SrNiMn3O8 (R-3m)

The starting structure is that of CaNi4O8 (R-3m), with the Ni on one of its sites replaced by Mn, and Ca replaced by Sr.

Method
VASP relaxed the atoms and the lattice in PBE+U, with PBE PAW potentials (O, Mn_pv, Ni_pv, Sr_sv), a 520 eV cutoff, Gaussian smearing of 0.05 eV, U = 3.9 eV on Mn d, U = 6.2 eV on Ni d and 5×5×5 k-points along the computed cell's own vectors. r2SCAN was run once at that geometry, with no U, from the same starting spins. The spins are collinear and spin–orbit coupling is left out, so no moment has an orbital part. An atom's moment is the part within a sphere round it, so the atoms' moments needn't add up to the cell's. In a test, such moments on V to Ni lay typically 0.2 to 0.4 μB from measured ordered moments. In a test, a search of spin orders like the one below ended with antiparallel spins for three in four known antiferromagnets, and with parallel ones for seven in eight ferromagnets.

Computing times, on virtual CPUs of a shared Intel Xeon server
Method | k-points | Work | Runs | Total CPU time
PBE+U (VASP) | 5×5×5 | 1 cell of 13 atoms, relaxed | 10 | 4.3 h
r2SCAN (VASP) | 5×5×5 | 1 cell of 13 atoms, fixed geometry | 1 | 34 min
A total includes any relaxation, mostly from another method's geometry, and further runs for band edges, spin states, other properties or references, whose cells and meshes can differ.

The PBE+U formation energy is against the pure elements, each relaxed by the same method but with no U on Mn or Ni. It includes the fitted corrections of Wang et al. (2021) that the Materials Project uses: −0.687 eV for each O, −1.668 eV for each Mn and −2.541 eV for each Ni. In a test on known compounds, such values lay typically 0.05 eV per atom from measured enthalpies, and over 0.18 in one case of ten. It doesn't show whether the crystal is stable against other compounds.

Structure
The crystal is trigonal (R-3m). Its 13-atom cell in JSON:
{"lattice_angstrom": [[2.9305, 1.6919, 6.0361], [-2.9305, 1.6919, 6.0361], [0.0, -3.3839, 6.0361]], "species": ["O", "O", "O", "O", "O", "O", "O", "O", "Mn", "Mn", "Mn", "Ni", "Sr"], "fractional": [[0.2782, 0.2782, 0.2782], [0.7218, 0.7218, 0.7218], [0.7664, 0.2977, 0.7664], [0.2336, 0.2336, 0.7023], [0.2336, 0.7023, 0.2336], [0.7023, 0.2336, 0.2336], [0.2977, 0.7664, 0.7664], [0.7664, 0.7664, 0.2977], [0.5, 0.0, 0.5], [0.0, 0.5, 0.5], [0.5, 0.5, 0.0], [0.0, 0.0, 0.0], [0.5, 0.5, 0.5]]}

Spin moments in μB, in the same order of atoms:
PBE+U: −0.13 −0.13 −0.03 −0.03 −0.03 −0.03 −0.03 −0.03 3.19 3.19 3.19 1.79 0.01
r2SCAN: −0.05 −0.05 0.05 0.05 0.05 0.05 0.05 0.05 2.96 2.96 2.96 1.69 0.02

Results
Net spin moment of the 13-atom cell: PBE+U gives 11.00 μB, r2SCAN gives 11.00 μB
Formation energy: PBE+U gives −2.046 eV/atom
Volume: PBE+U gives 13.81 Å³ per atom

In PBE+U the state given has parallel spins, and a gap at the computed k-points. Its spins started with sizes of 5 μB on Mn and 3 μB on Ni. The crystal was first relaxed from a start with parallel spins, and two other patterns of signs were then tried at that geometry. The first state is the one given. The nearest other had antiparallel spins that cancel, and lay within 1 meV per atom of Mn or Ni of it, above or below. So small a difference leaves the true order open. The relaxation kept the symmetry of the atoms and their starting spins. Any distortions of under 0.02 Å were then averaged out.